Computed properties of Hf2ZrCoNi2Al3 (Amm2)

Hf2ZrCoNi2Al3 was derived from Zr3CoNi2Al3 (P-62m) by replacing 66.7% of the Zr by Hf in an ordered pattern.

r2SCAN: meta-GGA DFT, gave the structure
PBEsol: plane-wave DFT, relaxed for itself
SevenNet-0: machine-learned potential, relaxed for itself

Computing times, on virtual CPUs of a shared AMD EPYC server
Method | k-points | One run
r2SCAN | 5×5×9 | 83 s on 1 CPU
PBEsol | 5×5×9 | 57 s on 1 CPU
r2SCAN (second run) | 5×5×9 | 57 s on 1 CPU
SevenNet-0 | n/a | under 1 s on 1 CPU
One run is the wall time to compute the 9-atom cell from scratch, at fixed geometry with those k-points, plus any analysis of its bands, orbitals and charges, which differs between methods.

r2SCAN: This metal's shear constants change too much with the k-mesh or smearing to give. The properties listed below are for a state with no moment on Co or Ni. The density of states is a broadened average over interpolated bands, and can be 20% or more from the value at the Fermi level itself.

The crystal is orthorhombic, Amm2 (No. 38), with a = 3.495 Å, b = 11.786 Å, c = 6.774 Å. Its sites are Al 2b (1/2, 0, 0.753), 4e (1/2, 0.1243, 0.123); Co 2a (0, 0, 0.998); Ni 4e (1/2, 0.3320, 0.001); Zr 2a (0, 0, 0.410); Hf 4d (0, 0.2959, 0.296).

At 0 K, PBEsol finds no imaginary vibration at the zone centre.

Property | r2SCAN | PBEsol | SevenNet-0
Formation energy (eV/atom) | −0.608 | −0.618 | −0.635
Volume per atom (Å³) | 15.50 | 15.29 | 15.73
Bulk modulus (GPa) | 155 | 155 | 122
Density of states within 0.4 eV of E_F (states/eV per atom) | 0.60 | 0.67 | n/a

It has no band gap in r2SCAN.